Relaxed structures: Hf2PdAg3

One point defect at a time was put into Hf2PdAg3: Ag vacancy (next to 4 Ag, 5 Hf and 1 Pd); Hf vacancy (next to 9 Ag and 1 Pd); Ag-on-Hf antisite (next to 9 Ag and 1 Pd). The perfect cell has 24 atoms. Its lattice was held, and the atoms relaxed.

Hf2PdAg3 (P4mm), relaxed in r2SCAN+SOC (our DFT code):
{"group": "P4mm", "cell": {"a": 3.498, "c": 8.797}, "sites": [["Ag", "1a", 0, 0, 0.3367], ["Ag", "1b", 0.5, 0.5, 0.1759], ["Ag", "1b", 0.5, 0.5, 0.836], ["Hf", "1a", 0, 0, 0.0006], ["Hf", "1b", 0.5, 0.5, 0.5164], ["Pd", "1a", 0, 0, 0.6669]]}

A neutral Ag vacancy (next to 4 Ag, 5 Hf and 1 Pd) in Hf2PdAg3 (P4mm), 24-atom cell, relaxed in r2SCAN (our DFT code):
{"group": "I4mm", "cell": {"a": 7.001, "c": 17.594}, "sites": [["Ag", "2a", 0, 0, 0.3327], ["Ag", "4b", 0, 0.5, 0.3316], ["Ag", "8c", 0.2393, 0.2393, 0.91], ["Ag", "8c", 0.2492, 0.2492, 0.5819], ["Hf", "2a", 0, 0, 0.0005], ["Hf", "2a", 0, 0, 0.4977], ["Hf", "4b", 0, 0.5, 0.498], ["Hf", "8c", 0.2452, 0.2452, 0.7431], ["Pd", "2a", 0, 0, 0.1691], ["Pd", "2a", 0, 0, 0.6694], ["Pd", "4b", 0, 0.5, 0.1674]]}

A neutral Ag vacancy (next to 4 Ag, 5 Hf and 1 Pd) in Hf2PdAg3 (P4mm), 24-atom cell, relaxed in PBEsol (our DFT code):
{"group": "I4mm", "cell": {"a": 6.954, "c": 17.428}, "sites": [["Ag", "2a", 0, 0, 0.3326], ["Ag", "4b", 0, 0.5, 0.3317], ["Ag", "8c", 0.2392, 0.2392, 0.9102], ["Ag", "8c", 0.2495, 0.2495, 0.5819], ["Hf", "2a", 0, 0, 0.0005], ["Hf", "2a", 0, 0, 0.4975], ["Hf", "4b", 0, 0.5, 0.4981], ["Hf", "8c", 0.2449, 0.2449, 0.7434], ["Pd", "2a", 0, 0, 0.1688], ["Pd", "2a", 0, 0, 0.6681], ["Pd", "4b", 0, 0.5, 0.1671]]}

A neutral Ag vacancy (next to 4 Ag, 5 Hf and 1 Pd) in Hf2PdAg3 (P4mm), 24-atom cell, relaxed in optPBE-vdW (VASP):
{"group": "I4mm", "cell": {"a": 7.064, "c": 17.739}, "sites": [["Ag", "2a", 0, 0, 0.3326], ["Ag", "4b", 0, 0.5, 0.3311], ["Ag", "8c", 0.2372, 0.2372, 0.9099], ["Ag", "8c", 0.2483, 0.2483, 0.5815], ["Hf", "2a", 0, 0, 0.0017], ["Hf", "2a", 0, 0, 0.497], ["Hf", "4b", 0, 0.5, 0.498], ["Hf", "8c", 0.2452, 0.2452, 0.7429], ["Pd", "2a", 0, 0, 0.1698], ["Pd", "2a", 0, 0, 0.6709], ["Pd", "4b", 0, 0.5, 0.1678]]}

A neutral Ag vacancy (next to 4 Ag, 5 Hf and 1 Pd) in Hf2PdAg3 (P4mm), 24-atom cell, relaxed in r2SCAN+SOC (our DFT code):
{"group": "I4mm", "cell": {"a": 6.995, "c": 17.593}, "sites": [["Ag", "2a", 0, 0, 0.3327], ["Ag", "4b", 0, 0.5, 0.3316], ["Ag", "8c", 0.2396, 0.2396, 0.9101], ["Ag", "8c", 0.2493, 0.2493, 0.5818], ["Hf", "2a", 0, 0, 0.0005], ["Hf", "2a", 0, 0, 0.4976], ["Hf", "4b", 0, 0.5, 0.498], ["Hf", "8c", 0.2451, 0.2451, 0.7431], ["Pd", "2a", 0, 0, 0.1691], ["Pd", "2a", 0, 0, 0.6693], ["Pd", "4b", 0, 0.5, 0.1673]]}

A neutral Hf vacancy (next to 9 Ag and 1 Pd) in Hf2PdAg3 (P4mm), 24-atom cell, relaxed in r2SCAN (our DFT code):
{"group": "I4mm", "cell": {"a": 7.001, "c": 17.594}, "sites": [["Ag", "2a", 0, 0, 0.3352], ["Ag", "2a", 0, 0, 0.8323], ["Ag", "4b", 0, 0.5, 0.3312], ["Ag", "8c", 0.2313, 0.2313, 0.0776], ["Ag", "8c", 0.2468, 0.2468, 0.9143], ["Hf", "2a", 0, 0, 0.5048], ["Hf", "4b", 0, 0.5, 0.499], ["Hf", "8c", 0.2488, 0.2488, 0.7409], ["Pd", "2a", 0, 0, 0.1763], ["Pd", "2a", 0, 0, 0.6649], ["Pd", "4b", 0, 0.5, 0.1652]]}

A neutral Hf vacancy (next to 9 Ag and 1 Pd) in Hf2PdAg3 (P4mm), 24-atom cell, relaxed in PBEsol (our DFT code):
{"group": "I4mm", "cell": {"a": 6.954, "c": 17.428}, "sites": [["Ag", "2a", 0, 0, 0.3354], ["Ag", "2a", 0, 0, 0.8318], ["Ag", "4b", 0, 0.5, 0.3313], ["Ag", "8c", 0.2316, 0.2316, 0.0777], ["Ag", "8c", 0.2458, 0.2458, 0.9143], ["Hf", "2a", 0, 0, 0.5041], ["Hf", "4b", 0, 0.5, 0.4989], ["Hf", "8c", 0.2489, 0.2489, 0.7413], ["Pd", "2a", 0, 0, 0.1759], ["Pd", "2a", 0, 0, 0.6643], ["Pd", "4b", 0, 0.5, 0.1651]]}

A neutral Hf vacancy (next to 9 Ag and 1 Pd) in Hf2PdAg3 (P4mm), 24-atom cell, relaxed in optPBE-vdW (VASP):
{"group": "I4mm", "cell": {"a": 7.064, "c": 17.739}, "sites": [["Ag", "2a", 0, 0, 0.3351], ["Ag", "2a", 0, 0, 0.8315], ["Ag", "4b", 0, 0.5, 0.3309], ["Ag", "8c", 0.2316, 0.2316, 0.0773], ["Ag", "8c", 0.246, 0.246, 0.9147], ["Hf", "2a", 0, 0, 0.5046], ["Hf", "4b", 0, 0.5, 0.4991], ["Hf", "8c", 0.2488, 0.2488, 0.7407], ["Pd", "2a", 0, 0, 0.1766], ["Pd", "2a", 0, 0, 0.6652], ["Pd", "4b", 0, 0.5, 0.1659]]}

A neutral Hf vacancy (next to 9 Ag and 1 Pd) in Hf2PdAg3 (P4mm), 24-atom cell, relaxed in r2SCAN+SOC (our DFT code):
{"group": "I4mm", "cell": {"a": 6.995, "c": 17.593}, "sites": [["Ag", "2a", 0, 0, 0.3351], ["Ag", "2a", 0, 0, 0.8321], ["Ag", "4b", 0, 0.5, 0.3313], ["Ag", "8c", 0.2312, 0.2312, 0.0776], ["Ag", "8c", 0.2467, 0.2467, 0.9144], ["Hf", "2a", 0, 0, 0.5048], ["Hf", "4b", 0, 0.5, 0.4991], ["Hf", "8c", 0.2488, 0.2488, 0.7408], ["Pd", "2a", 0, 0, 0.1763], ["Pd", "2a", 0, 0, 0.6647], ["Pd", "4b", 0, 0.5, 0.1652]]}

A neutral Ag-on-Hf antisite (next to 9 Ag and 1 Pd) in Hf2PdAg3 (P4mm), 24-atom cell, relaxed in r2SCAN (our DFT code):
{"group": "I4mm", "cell": {"a": 7.001, "c": 17.594}, "sites": [["Ag", "2a", 0, 0, 0.3327], ["Ag", "2a", 0, 0, 0.8316], ["Ag", "2a", 0, 0, 0.9989], ["Ag", "4b", 0, 0.5, 0.3312], ["Ag", "8c", 0.2477, 0.2477, 0.0805], ["Ag", "8c", 0.2484, 0.2484, 0.4128], ["Hf", "2a", 0, 0, 0.5009], ["Hf", "4b", 0, 0.5, 0.4991], ["Hf", "8c", 0.2494, 0.2494, 0.7414], ["Pd", "2a", 0, 0, 0.1728], ["Pd", "2a", 0, 0, 0.6662], ["Pd", "4b", 0, 0.5, 0.1662]]}

A neutral Ag-on-Hf antisite (next to 9 Ag and 1 Pd) in Hf2PdAg3 (P4mm), 24-atom cell, relaxed in PBEsol (our DFT code):
{"group": "I4mm", "cell": {"a": 6.954, "c": 17.428}, "sites": [["Ag", "2a", 0, 0, 0.3329], ["Ag", "2a", 0, 0, 0.8315], ["Ag", "2a", 0, 0, 0.999], ["Ag", "4b", 0, 0.5, 0.3312], ["Ag", "8c", 0.2478, 0.2478, 0.0806], ["Ag", "8c", 0.2491, 0.2491, 0.4128], ["Hf", "2a", 0, 0, 0.5005], ["Hf", "4b", 0, 0.5, 0.499], ["Hf", "8c", 0.2495, 0.2495, 0.7418], ["Pd", "2a", 0, 0, 0.1722], ["Pd", "2a", 0, 0, 0.6657], ["Pd", "4b", 0, 0.5, 0.166]]}

A neutral Ag-on-Hf antisite (next to 9 Ag and 1 Pd) in Hf2PdAg3 (P4mm), 24-atom cell, relaxed in optPBE-vdW (VASP):
{"group": "I4mm", "cell": {"a": 7.064, "c": 17.739}, "sites": [["Ag", "2a", 0, 0, 0.3324], ["Ag", "2a", 0, 0, 0.8311], ["Ag", "2a", 0, 0, 0.9992], ["Ag", "4b", 0, 0.5, 0.3308], ["Ag", "8c", 0.2485, 0.2485, 0.413], ["Ag", "8c", 0.2485, 0.2485, 0.0803], ["Hf", "2a", 0, 0, 0.5007], ["Hf", "4b", 0, 0.5, 0.4992], ["Hf", "8c", 0.2494, 0.2494, 0.7412], ["Pd", "2a", 0, 0, 0.1731], ["Pd", "2a", 0, 0, 0.6668], ["Pd", "4b", 0, 0.5, 0.1668]]}

A neutral Ag-on-Hf antisite (next to 9 Ag and 1 Pd) in Hf2PdAg3 (P4mm), 24-atom cell, relaxed in r2SCAN+SOC (our DFT code):
{"group": "I4mm", "cell": {"a": 6.995, "c": 17.593}, "sites": [["Ag", "2a", 0, 0, 0.3327], ["Ag", "2a", 0, 0, 0.8316], ["Ag", "2a", 0, 0, 0.999], ["Ag", "4b", 0, 0.5, 0.3312], ["Ag", "8c", 0.2479, 0.2479, 0.0805], ["Ag", "8c", 0.2484, 0.2484, 0.4128], ["Hf", "2a", 0, 0, 0.5009], ["Hf", "4b", 0, 0.5, 0.4992], ["Hf", "8c", 0.2494, 0.2494, 0.7413], ["Pd", "2a", 0, 0, 0.1728], ["Pd", "2a", 0, 0, 0.6662], ["Pd", "4b", 0, 0.5, 0.1662]]}
